Computed properties of LiSrSb (P-6m2)

LiSrSb was modelled from LiSrP (P-6m2) by replacing P by Sb.

VASP relaxed the cell in r2SCAN, with PBE PAW potentials (Li_sv, Sr_sv, Sb), a 520 eV cutoff, Gaussian smearing of 0.02 eV. That geometry also served for G0W0@PBE (ABINIT).

Computing times, on virtual CPUs of a shared Intel Xeon server
Method | k-points | One run
r2SCAN (VASP) | 8×8×7 | not given
TASK (GPAW) | 8×8×7 | 59 s on 2 CPUs
rSCAN (GPAW) | 8×8×7 | 79 s on 2 CPUs
HSE06 (VASP) | 4×4×4 | not given
CAM-B3LYP (VASP) | 4×4×4 | not given
G0W0@PBE (ABINIT) | 4×4×3 | not given
QSGW (VASP) | 4×4×4 | not given
One run is the wall time to compute the 3-atom cell from scratch, at fixed geometry with those k-points, plus any analysis of its bands, orbitals and charges, which differs between methods.

The G0W0@PBE k-mesh misses a band edge, which was reached by a step of 0.50 eV along the r2SCAN bands. Spin-orbit coupling is left out of the gap, though the crystal holds Sb. A mobility here is the drift mobility that phonons alone allow, with no impurities, defects or alloy disorder; a Hall mobility can be 0.6 to 2 times that. It is from the Boltzmann equation at the r2SCAN geometry, with bands fitted to a separate HSE06 run and spin–orbit coupling added. The phonons and couplings are PBEsol's, as the program for them takes no meta-GGA. The phonons are adjusted to match the speeds of sound and zone-centre vibrations of r2SCAN (VASP), and PBEsol's permittivity is lowered by a rule tuned to measured ones. In tests with r2SCAN the mobility was 0.7 to 1.2 times the highest measured one for the purest crystals (Si, Ge, GaAs and InP). Across 33 crystals this ratio was typically 1.3, as it was with PBEsol, and between 0.8 and 5 in four cases out of five. A change of under about 10% can be numerical.

data_LiSrSb
_symmetry_space_group_name_H-M 'P-6m2'
_symmetry_Int_Tables_number 187
_cell_length_a 4.686
_cell_length_b 4.686
_cell_length_c 4.551
_cell_angle_alpha 90
_cell_angle_beta 90
_cell_angle_gamma 120
loop_
_atom_site_label
_atom_site_fract_x
_atom_site_fract_y
_atom_site_fract_z
Li1 0 0 0
Sb1 0.6667 0.3333 0
Sr1 0.3333 0.6667 0.5

Property | r2SCAN | G0W0@PBE
Band gap (eV) | 0.65 | 0.79
Formation energy (eV/atom) | −1.038 | n/a
Volume per atom (Å³) | 28.84 | n/a
Electron mobility at 300 K (mean over directions), in cm²/(V s) | 43.3 | n/a

In r2SCAN the gap is indirect; the valence edge is mainly Sb p. QSGW tends to overestimate gaps. The self-consistent QSGW in the program VASP gives a band gap of 1.28 eV. CAM-B3LYP typically makes a semiconductor's gap 2.5 eV too wide. The hybrid CAM-B3LYP in the program VASP disagrees on the band gap, giving 3.28 eV. TASK in the program GPAW disagrees on the band gap, giving 1.42 eV.

At 0 K, r2SCAN finds no imaginary vibration at the zone centre.